Relaxed structures: GaAlNP

In GaAlNP, one Al atom in 8 was replaced by Sn or Pb. All runs used one cell of 32 atoms, in which the atoms and the lattice relaxed.

GaAlNP (P-4m2), relaxed in r2SCAN+rVV10+SOC:
{"group": "P-4m2", "cell": {"a": 3.5, "c": 9.815}, "sites": [["Al", "2g", 0, 0.5, 0.6496], ["Ga", "2g", 0, 0.5, 0.1487], ["N", "2e", 0, 0, 0.2556], ["P", "1b", 0.5, 0.5, 0], ["P", "1c", 0.5, 0.5, 0.5]]}

GaAlNP (P-4m2), relaxed in HISS:
{"group": "P-4m2", "cell": {"a": 3.485, "c": 9.795}, "sites": [["Al", "2g", 0, 0.5, 0.6494], ["Ga", "2g", 0, 0.5, 0.1489], ["N", "2e", 0, 0, 0.2548], ["P", "1b", 0.5, 0.5, 0], ["P", "1c", 0.5, 0.5, 0.5]]}

Sn substituting for Al in GaAlNP (P-4m2), 1 in 8, relaxed in r2SCAN:
32
Lattice="0 7.0383 0 -7.0959 0 0 3.5479 3.5191 9.8885" pbc="T T T"
P -5.322 1.762 0.02
P -5.322 5.276 0.02
Ga -3.516 1.782 1.432
Ga -0.032 1.782 1.432
Ga -3.516 5.256 1.432
Ga -0.032 5.256 1.432
N -3.424 7.038 2.446
N -0.124 7.038 2.446
N -3.54 3.519 2.517
N -0.008 3.519 2.517
Al -5.322 3.519 3.392
Al -1.774 3.519 3.465
Sn -5.322 7.038 3.538
Al -1.774 7.038 3.465
P -1.774 5.281 4.943
P -1.774 8.796 4.943
P 1.774 1.896 5.049
P 1.774 5.143 5.049
Al -3.5 5.273 6.469
Al -0.048 5.273 6.469
Al -3.5 8.804 6.469
Al -0.048 8.804 6.469
N -3.526 3.519 7.384
N -0.022 3.519 7.384
N -3.533 7.038 7.356
N -0.015 7.038 7.356
Ga -1.774 3.519 8.445
Ga 1.774 3.519 8.4
Ga -1.774 7.038 8.427
Ga 1.774 7.038 8.366
P 1.774 5.296 9.841
P 1.774 8.781 9.841

Sn substituting for Al in GaAlNP (P-4m2), 1 in 8, relaxed in PBEsol:
32
Lattice="0 7.0361 0 -7.0865 0 0 3.5433 3.5181 9.8636" pbc="T T T"
P -5.315 1.763 0.018
P -5.315 5.273 0.018
Ga -3.513 1.779 1.432
Ga -0.031 1.779 1.432
Ga -3.513 5.257 1.432
Ga -0.031 5.257 1.432
N -3.433 7.036 2.442
N -0.11 7.036 2.442
N -3.534 3.518 2.505
N -0.01 3.518 2.505
Al -5.315 3.518 3.359
Al -1.772 3.518 3.445
Al -1.772 7.036 3.45
Sn -5.315 7.036 3.552
P -1.772 1.758 4.928
P -1.772 5.279 4.928
P 1.772 1.915 5.04
P 1.772 5.121 5.04
Al -3.492 5.271 6.46
Al -0.051 5.271 6.46
Al -3.492 8.801 6.46
Al -0.051 8.801 6.46
N -3.53 7.036 7.338
N -0.013 7.036 7.338
N -3.521 3.518 7.368
N -0.022 3.518 7.368
Ga 1.772 7.036 8.341
Ga -1.772 3.518 8.42
Ga 1.772 3.518 8.373
Ga -1.772 7.036 8.401
P 1.772 5.292 9.816
P 1.772 8.78 9.816

Sn substituting for Al in GaAlNP (P-4m2), 1 in 8, relaxed in r2SCAN+rVV10+SOC:
32
Lattice="0 7.0249 0 -7.0815 0 0 3.5407 3.5124 9.8619" pbc="T T T"
P -5.311 1.759 0.02
P -5.311 5.266 0.02
Ga -3.509 1.778 1.429
Ga -0.032 1.778 1.429
Ga -3.509 5.247 1.429
Ga -0.032 5.247 1.429
N -3.419 7.025 2.439
N -0.122 7.025 2.439
N -3.533 3.512 2.509
N -0.008 3.512 2.509
Al -5.311 3.512 3.378
Al -1.77 3.512 3.452
Sn -5.311 7.025 3.529
Al -1.77 7.025 3.454
P -1.77 5.271 4.93
P -1.77 8.779 4.93
P 1.77 1.894 5.036
P 1.77 5.131 5.036
Al -3.492 5.263 6.454
Al -0.049 5.263 6.454
Al -3.492 8.787 6.454
Al -0.049 8.787 6.454
N -3.526 7.025 7.338
N -0.015 7.025 7.338
N -3.519 3.512 7.365
N -0.022 3.512 7.365
Ga 1.77 7.025 8.342
Ga -1.77 3.512 8.421
Ga 1.77 3.512 8.377
Ga -1.77 7.025 8.404
P 1.77 5.285 9.814
P 1.77 8.765 9.814

Sn substituting for Al in GaAlNP (P-4m2), 1 in 8, relaxed in HSE06:
32
Lattice="0 7.0381 0 -7.0871 0 0 3.5435 3.519 9.8847" pbc="T T T"
P -5.315 1.762 0.017
P -5.315 5.276 0.017
Ga -3.513 1.782 1.441
Ga -0.031 1.782 1.441
Ga -3.513 5.256 1.441
Ga -0.031 5.256 1.441
N -3.536 3.519 2.515
N -0.007 3.519 2.515
N -3.437 7.038 2.455
N -0.107 7.038 2.455
Al -5.315 3.519 3.383
Al -1.772 3.519 3.461
Al -1.772 7.038 3.458
Sn -5.315 7.038 3.55
P -1.772 5.282 4.939
P -1.772 8.795 4.939
P 1.772 1.899 5.044
P 1.772 5.139 5.044
Al -3.495 5.273 6.467
Al -0.049 5.273 6.467
Al -3.495 8.803 6.467
Al -0.049 8.803 6.467
N -3.523 3.519 7.378
N -0.021 3.519 7.378
N -3.531 7.038 7.352
N -0.013 7.038 7.352
Ga -1.772 3.519 8.431
Ga 1.772 3.519 8.388
Ga -1.772 7.038 8.415
Ga 1.772 7.038 8.357
P 1.772 5.293 9.838
P 1.772 8.783 9.838

Pb substituting for Al in GaAlNP (P-4m2), 1 in 8, relaxed in r2SCAN:
32
Lattice="0 7.0234 0 -7.1503 0 0 3.5752 3.5117 9.9335" pbc="T T T"
P -5.363 1.761 0.048
P -5.363 5.262 0.048
Ga -3.517 1.771 1.417
Ga -0.058 1.771 1.417
Ga -3.517 5.253 1.417
Ga -0.058 5.253 1.417
N -3.327 7.023 2.376
N -0.248 7.023 2.376
N -3.562 3.512 2.534
N -0.013 3.512 2.534
Al -5.363 3.512 3.428
Al -1.788 3.512 3.493
Pb -5.363 7.023 3.546
Al -1.788 7.023 3.47
P -1.788 5.276 4.968
P -1.788 8.771 4.968
P 1.788 1.944 5.148
P 1.788 5.08 5.148
Al -3.51 5.255 6.507
Al -0.065 5.255 6.507
Al -3.51 8.792 6.507
Al -0.065 8.792 6.507
N -3.523 3.512 7.44
N -0.052 3.512 7.44
N -3.538 7.023 7.388
N -0.037 7.023 7.388
Ga 1.788 3.512 8.433
Ga 1.788 7.023 8.363
Ga -1.788 3.512 8.518
Ga -1.788 7.023 8.488
P 1.788 5.304 9.846
P 1.788 8.743 9.846

Pb substituting for Al in GaAlNP (P-4m2), 1 in 8, relaxed in PBEsol:
32
Lattice="0 7.0218 0 -7.132 0 0 3.566 3.5109 9.9122" pbc="T T T"
P -5.349 1.765 0.044
P -5.349 5.257 0.044
Ga -3.512 1.769 1.418
Ga -0.054 1.769 1.418
Ga -3.512 5.253 1.418
Ga -0.054 5.253 1.418
N -3.351 7.022 2.383
N -0.215 7.022 2.383
N -3.551 3.511 2.518
N -0.015 3.511 2.518
Al -5.349 3.511 3.372
Al -1.783 3.511 3.471
Al -1.783 7.022 3.457
Pb -5.349 7.022 3.59
P -1.783 5.273 4.952
P -1.783 8.77 4.952
P 1.783 1.989 5.138
P 1.783 5.033 5.138
Al -3.497 5.251 6.501
Al -0.069 5.251 6.501
Al -3.497 8.793 6.501
Al -0.069 8.793 6.501
N -3.514 3.511 7.43
N -0.052 3.511 7.43
N -3.534 7.022 7.369
N -0.032 7.022 7.369
Ga 1.783 7.022 8.341
Ga 1.783 3.511 8.408
Ga -1.783 3.511 8.5
Ga -1.783 7.022 8.458
P 1.783 5.3 9.828
P 1.783 8.743 9.828

Pb substituting for Al in GaAlNP (P-4m2), 1 in 8, relaxed in r2SCAN+rVV10+SOC:
32
Lattice="0 7.008 0 -7.1342 0 0 3.5671 3.504 9.9066" pbc="T T T"
P -5.351 1.757 0.047
P -5.351 5.251 0.047
Ga -3.51 1.766 1.415
Ga -0.057 1.766 1.415
Ga -3.51 5.242 1.415
Ga -0.057 5.242 1.415
N -3.322 7.008 2.371
N -0.246 7.008 2.371
N -3.554 3.504 2.526
N -0.013 3.504 2.526
Al -5.351 3.504 3.41
Al -1.784 3.504 3.479
Pb -5.351 7.008 3.542
Al -1.784 7.008 3.463
P -1.784 5.262 4.955
P -1.784 8.754 4.955
P 1.784 1.939 5.129
P 1.784 5.069 5.129
Al -3.502 5.243 6.492
Al -0.065 5.243 6.492
Al -3.502 8.773 6.492
Al -0.065 8.773 6.492
N -3.518 3.504 7.42
N -0.049 3.504 7.42
N -3.531 7.008 7.369
N -0.036 7.008 7.369
Ga 1.784 7.008 8.339
Ga 1.784 3.504 8.411
Ga -1.784 3.504 8.493
Ga -1.784 7.008 8.464
P 1.784 5.293 9.821
P 1.784 8.723 9.821

Pb substituting for Al in GaAlNP (P-4m2), 1 in 8, relaxed in HSE06:
32
Lattice="0 7.0212 0 -7.1429 0 0 3.5715 3.5106 9.9278" pbc="T T T"
P -5.357 1.761 0.045
P -5.357 5.26 0.045
Ga -3.515 1.77 1.426
Ga -0.057 1.77 1.426
Ga -3.515 5.251 1.426
Ga -0.057 5.251 1.426
N -3.345 7.021 2.391
N -0.227 7.021 2.391
N -3.559 3.511 2.532
N -0.012 3.511 2.532
Al -5.357 3.511 3.416
Al -1.786 3.511 3.491
Al -1.786 7.021 3.463
Pb -5.357 7.021 3.558
P -1.786 5.275 4.964
P -1.786 8.768 4.964
P 1.786 1.943 5.138
P 1.786 5.078 5.138
Al -3.506 5.253 6.503
Al -0.065 5.253 6.503
Al -3.506 8.79 6.503
Al -0.065 8.79 6.503
N -3.522 3.511 7.432
N -0.049 3.511 7.432
N -3.538 7.021 7.382
N -0.034 7.021 7.382
Ga 1.786 3.511 8.417
Ga 1.786 7.021 8.353
Ga -1.786 3.511 8.502
Ga -1.786 7.021 8.472
P 1.786 5.3 9.843
P 1.786 8.742 9.843

Pb substituting for Al in GaAlNP (P-4m2), 1 in 8, relaxed in HISS:
32
Lattice="0 6.9792 0 -7.1037 0 0 3.5519 3.4896 9.8792" pbc="T T T"
P -5.328 1.749 0.044
P -5.328 5.23 0.044
Ga -3.496 1.757 1.416
Ga -0.056 1.757 1.416
Ga -3.496 5.222 1.416
Ga -0.056 5.222 1.416
N -3.325 6.979 2.374
N -0.227 6.979 2.374
N -3.54 3.49 2.511
N -0.012 3.49 2.511
Al -5.328 3.49 3.402
Al -1.776 6.979 3.442
Al -1.776 3.49 3.472
Pb -5.328 6.979 3.528
P -1.776 5.243 4.941
P -1.776 8.715 4.941
P 1.776 1.919 5.105
P 1.776 5.06 5.105
Al -3.49 5.222 6.472
Al -0.062 5.222 6.472
Al -3.49 8.736 6.472
Al -0.062 8.736 6.472
N -3.505 3.49 7.404
N -0.047 3.49 7.404
N -3.519 6.979 7.357
N -0.033 6.979 7.357
Ga 1.776 6.979 8.32
Ga 1.776 3.49 8.384
Ga -1.776 6.979 8.437
Ga -1.776 3.49 8.463
P 1.776 5.268 9.797
P 1.776 8.69 9.797
